Relaxed structures: CaF2

In CaF2, every F atom was replaced by H or Cl. Each began in the structure of CaF2, and the atoms and the lattice relaxed within its symmetry.

CaH2 (Fm-3m), relaxed in PBE (VASP):
{"group": "Fm-3m", "cell": {"a": 5.425}, "sites": [["Ca", "4a", 0, 0, 0], ["H", "8c", 0.25, 0.25, 0.25]]}
